Relaxed structures: Ti3AlCN

One point defect at a time was put into Ti3AlCN: N vacancy; Ti-on-Al antisite. The perfect cell has 48 atoms. Its lattice was held, and the atoms relaxed.

Ti3AlCN (P-3m1), relaxed in PBEsol (VASP):
{"group": "P-3m1", "cell": {"a": 3.021, "c": 18.344}, "sites": [["Al", "2c", 0, 0, 0.2472], ["C", "2d", "1/3", "2/3", 0.4301], ["N", "2d", "1/3", "2/3", 0.0673], ["Ti", "1a", 0, 0, 0], ["Ti", "1b", 0, 0, 0.5], ["Ti", "2d", "1/3", "2/3", 0.6289], ["Ti", "2d", "1/3", "2/3", 0.8746]]}

A neutral N vacancy in Ti3AlCN (P-3m1), 48-atom cell, relaxed in r2SCAN (VASP):
{"group": "P3m1", "cell": {"a": 6.075, "c": 18.489}, "sites": [["Al", "1b", "1/3", "2/3", 0.2477], ["Al", "1b", "1/3", "2/3", 0.7519], ["Al", "3d", 0.3335, 0.1667, 0.2472], ["Al", "3d", 0.3339, 0.167, 0.7528], ["C", "1a", 0, 0, 0.57], ["C", "1c", "2/3", "1/3", 0.4299], ["C", "3d", 0.0003, 0.5002, 0.5701], ["C", "3d", 0.1667, 0.3334, 0.4297], ["N", "1c", "2/3", "1/3", 0.0672], ["N", "3d", 0.0007, 0.5004, 0.9339], ["N", "3d", 0.1658, 0.3317, 0.0663], ["Ti", "1a", 0, 0, 0.1257], ["Ti", "1a", 0, 0, 0.3706], ["Ti", "1b", "1/3", "2/3", 0.4998], ["Ti", "1b", "1/3", "2/3", 0.9987], ["Ti", "1c", "2/3", "1/3", 0.6287], ["Ti", "1c", "2/3", "1/3", 0.875], ["Ti", "3d", 0.0022, 0.5011, 0.1272], ["Ti", "3d", 0.1665, 0.3331, 0.6291], ["Ti", "3d", 0.1712, 0.3423, 0.8721], ["Ti", "3d", 0.3333, 0.1666, 0.4998], ["Ti", "3d", 0.3429, 0.1714, 0.002], ["Ti", "3d", 0.5002, 0.0003, 0.3707]]}

A neutral N vacancy in Ti3AlCN (P-3m1), 48-atom cell, relaxed in PBEsol (VASP):
{"group": "P3m1", "cell": {"a": 6.041, "c": 18.344}, "sites": [["Al", "1b", "1/3", "2/3", 0.2477], ["Al", "1b", "1/3", "2/3", 0.7521], ["Al", "3d", 0.3334, 0.1667, 0.2471], ["Al", "3d", 0.3336, 0.1668, 0.7529], ["C", "1a", 0, 0, 0.5697], ["C", "1c", "2/3", "1/3", 0.4302], ["C", "3d", 0.0003, 0.5002, 0.5699], ["C", "3d", 0.1667, 0.3334, 0.43], ["N", "1c", "2/3", "1/3", 0.0675], ["N", "3d", 0.0006, 0.5003, 0.9335], ["N", "3d", 0.1657, 0.3313, 0.0662], ["Ti", "1a", 0, 0, 0.1246], ["Ti", "1a", 0, 0, 0.3711], ["Ti", "1b", "1/3", "2/3", 0.4998], ["Ti", "1b", "1/3", "2/3", 0.9985], ["Ti", "1c", "2/3", "1/3", 0.6284], ["Ti", "1c", "2/3", "1/3", 0.8758], ["Ti", "3d", 0.0025, 0.5013, 0.1262], ["Ti", "3d", 0.1665, 0.333, 0.6287], ["Ti", "3d", 0.1708, 0.3416, 0.8729], ["Ti", "3d", 0.3333, 0.1666, 0.4999], ["Ti", "3d", 0.3437, 0.1718, 0.0022], ["Ti", "3d", 0.5002, 0.0004, 0.3711]]}

A neutral Ti-on-Al antisite in Ti3AlCN (P-3m1), 48-atom cell, relaxed in r2SCAN (VASP):
{"group": "P3m1", "cell": {"a": 6.075, "c": 18.489}, "sites": [["Al", "1a", 0, 0, 0.7526], ["Al", "3d", 0.0059, 0.503, 0.2468], ["Al", "3d", 0.5001, 0.0002, 0.7527], ["C", "1b", "1/3", "2/3", 0.4315], ["C", "1c", "2/3", "1/3", 0.5712], ["C", "3d", 0.1666, 0.3332, 0.5715], ["C", "3d", 0.3343, 0.1671, 0.4319], ["N", "1b", "1/3", "2/3", 0.065], ["N", "1c", "2/3", "1/3", 0.9319], ["N", "3d", 0.1665, 0.333, 0.9318], ["N", "3d", 0.3348, 0.1674, 0.0652], ["Ti", "1a", 0, 0, 0.2465], ["Ti", "1a", 0, 0, 0.502], ["Ti", "1a", 0, 0, 0.9978], ["Ti", "1b", "1/3", "2/3", 0.6301], ["Ti", "1b", "1/3", "2/3", 0.8727], ["Ti", "1c", "2/3", "1/3", 0.1281], ["Ti", "1c", "2/3", "1/3", 0.3701], ["Ti", "3d", 0.166, 0.3319, 0.373], ["Ti", "3d", 0.1661, 0.3322, 0.1248], ["Ti", "3d", 0.3334, 0.1667, 0.8721], ["Ti", "3d", 0.3338, 0.1669, 0.6305], ["Ti", "3d", 0.5005, 0.001, 0.9986], ["Ti", "3d", 0.5006, 0.0012, 0.5012]]}

A neutral Ti-on-Al antisite in Ti3AlCN (P-3m1), 48-atom cell, relaxed in PBEsol (VASP):
{"group": "P3m1", "cell": {"a": 6.041, "c": 18.344}, "sites": [["Al", "1b", "1/3", "2/3", 0.7528], ["Al", "3d", 0.3332, 0.1666, 0.7528], ["Al", "3d", 0.3379, 0.169, 0.2467], ["C", "1a", 0, 0, 0.5707], ["C", "1c", "2/3", "1/3", 0.4314], ["C", "3d", 0.0001, 0.5, 0.5709], ["C", "3d", 0.1663, 0.3327, 0.4316], ["N", "1a", 0, 0, 0.932], ["N", "1c", "2/3", "1/3", 0.0657], ["N", "3d", 0.0004, 0.5002, 0.9319], ["N", "3d", 0.166, 0.332, 0.0658], ["Ti", "1a", 0, 0, 0.1266], ["Ti", "1a", 0, 0, 0.3704], ["Ti", "1b", "1/3", "2/3", 0.2466], ["Ti", "1b", "1/3", "2/3", 0.5015], ["Ti", "1b", "1/3", "2/3", 0.9984], ["Ti", "1c", "2/3", "1/3", 0.6295], ["Ti", "1c", "2/3", "1/3", 0.8741], ["Ti", "3d", 0.0008, 0.5004, 0.3728], ["Ti", "3d", 0.0011, 0.5005, 0.1242], ["Ti", "3d", 0.1665, 0.333, 0.6299], ["Ti", "3d", 0.1666, 0.3332, 0.8736], ["Ti", "3d", 0.3322, 0.1661, 0.501], ["Ti", "3d", 0.3324, 0.1662, 0.9989]]}
